Relaxed structures: InGa2PSb2

A uniaxial stress strained InGa2PSb2 along [100]. Positive strain is tensile. Indices refer to the conventional cell of the ordered crystal (Imm2). On the tetragonal axes of the simpler crystal in which Ga and In aren't told apart, [100] is of the type <100>. The atoms and the rest of the lattice relaxed, so that the only stress is the imposed one.

InGa2PSb2 (Imm2), relaxed in r2SCAN (VASP):
{"group": "Imm2", "cell": {"a": 4.264, "b": 4.291, "c": 18.2}, "sites": [["Ga", "2a", 0, 0, 0.0038], ["Ga", "2a", 0, 0, 0.6736], ["In", "2a", 0, 0, 0.3216], ["P", "2b", 0, 0.5, 0.2422], ["Sb", "2b", 0, 0.5, 0.5891], ["Sb", "2b", 0, 0.5, 0.9198]]}

InGa2PSb2 (Imm2), relaxed in PBE (CP2K):
{"group": "Imm2", "cell": {"a": 4.329, "b": 4.359, "c": 18.429}, "sites": [["Ga", "2a", 0, 0, 0.0038], ["Ga", "2a", 0, 0, 0.674], ["In", "2a", 0, 0, 0.3214], ["P", "2b", 0, 0.5, 0.2422], ["Sb", "2b", 0, 0.5, 0.5892], ["Sb", "2b", 0, 0.5, 0.9193]]}

InGa2PSb2 (Imm2), +0.8% uniaxial strain along [100], relaxed in PBEsol (VASP):
{"group": "Imm2", "cell": {"a": 4.279, "b": 4.28, "c": 18.034}, "sites": [["Ga", "2a", 0, 0, 0.0039], ["Ga", "2a", 0, 0, 0.674], ["In", "2a", 0, 0, 0.3216], ["P", "2b", 0, 0.5, 0.242], ["Sb", "2b", 0, 0.5, 0.5891], ["Sb", "2b", 0, 0.5, 0.9194]]}

InGa2PSb2 (Imm2), +0.8% uniaxial strain along [100], relaxed in PBE (CP2K):
{"group": "Imm2", "cell": {"a": 4.358, "b": 4.364, "c": 18.366}, "sites": [["Ga", "2a", 0, 0, 0.3258], ["Ga", "2a", 0, 0, 0.9959], ["In", "2a", 0, 0, 0.6785], ["P", "2b", 0, 0.5, 0.258], ["Sb", "2b", 0, 0.5, 0.5809], ["Sb", "2b", 0, 0.5, 0.9109]]}

InGa2PSb2 (Imm2), +1.6% uniaxial strain along [100], relaxed in PBEsol (VASP):
{"group": "Imm2", "cell": {"a": 4.279, "b": 4.313, "c": 17.964}, "sites": [["Ga", "2a", 0, 0, 0.3258], ["Ga", "2a", 0, 0, 0.9959], ["In", "2a", 0, 0, 0.6783], ["P", "2b", 0, 0.5, 0.2582], ["Sb", "2b", 0, 0.5, 0.5808], ["Sb", "2b", 0, 0.5, 0.9111]]}

InGa2PSb2 (Imm2), +1.6% uniaxial strain along [100], relaxed in PBE (CP2K):
{"group": "Imm2", "cell": {"a": 4.357, "b": 4.399, "c": 18.301}, "sites": [["Ga", "2a", 0, 0, 0.3257], ["Ga", "2a", 0, 0, 0.9957], ["In", "2a", 0, 0, 0.6783], ["P", "2b", 0, 0.5, 0.2581], ["Sb", "2b", 0, 0.5, 0.5811], ["Sb", "2b", 0, 0.5, 0.9111]]}

InGa2PSb2 (Imm2), +2.4% uniaxial strain along [100], relaxed in PBEsol (VASP):
{"group": "Imm2", "cell": {"a": 4.279, "b": 4.347, "c": 17.889}, "sites": [["Ga", "2a", 0, 0, 0.3256], ["Ga", "2a", 0, 0, 0.9957], ["In", "2a", 0, 0, 0.6781], ["P", "2b", 0, 0.5, 0.2584], ["Sb", "2b", 0, 0.5, 0.581], ["Sb", "2b", 0, 0.5, 0.9112]]}

InGa2PSb2 (Imm2), +2.4% uniaxial strain along [100], relaxed in r2SCAN (VASP):
{"group": "Imm2", "cell": {"a": 4.291, "b": 4.366, "c": 17.99}, "sites": [["Ga", "2a", 0, 0, 0.3258], ["Ga", "2a", 0, 0, 0.9957], ["In", "2a", 0, 0, 0.6778], ["P", "2b", 0, 0.5, 0.2583], ["Sb", "2b", 0, 0.5, 0.581], ["Sb", "2b", 0, 0.5, 0.9114]]}

InGa2PSb2 (Imm2), +2.4% uniaxial strain along [100], relaxed in PBE (CP2K):
{"group": "Imm2", "cell": {"a": 4.357, "b": 4.433, "c": 18.236}, "sites": [["Ga", "2a", 0, 0, 0.3256], ["Ga", "2a", 0, 0, 0.9955], ["In", "2a", 0, 0, 0.6781], ["P", "2b", 0, 0.5, 0.2583], ["Sb", "2b", 0, 0.5, 0.5813], ["Sb", "2b", 0, 0.5, 0.9112]]}

InGa2PSb2 (Imm2), +2.4% uniaxial strain along [100], other dimensions held, relaxed in PBEsol (VASP):
{"group": "Imm2", "cell": {"a": 4.281, "b": 4.347, "c": 18.103}, "sites": [["Ga", "2a", 0, 0, 0.3258], ["Ga", "2a", 0, 0, 0.9958], ["In", "2a", 0, 0, 0.678], ["P", "2b", 0, 0.5, 0.2582], ["Sb", "2b", 0, 0.5, 0.581], ["Sb", "2b", 0, 0.5, 0.9113]]}

InGa2PSb2 (Imm2), +2.4% uniaxial strain along [100], other dimensions held, relaxed in PBE (CP2K):
{"group": "Imm2", "cell": {"a": 4.359, "b": 4.433, "c": 18.429}, "sites": [["Ga", "2a", 0, 0, 0.3256], ["Ga", "2a", 0, 0, 0.9956], ["In", "2a", 0, 0, 0.6781], ["P", "2b", 0, 0.5, 0.2582], ["Sb", "2b", 0, 0.5, 0.5813], ["Sb", "2b", 0, 0.5, 0.9113]]}
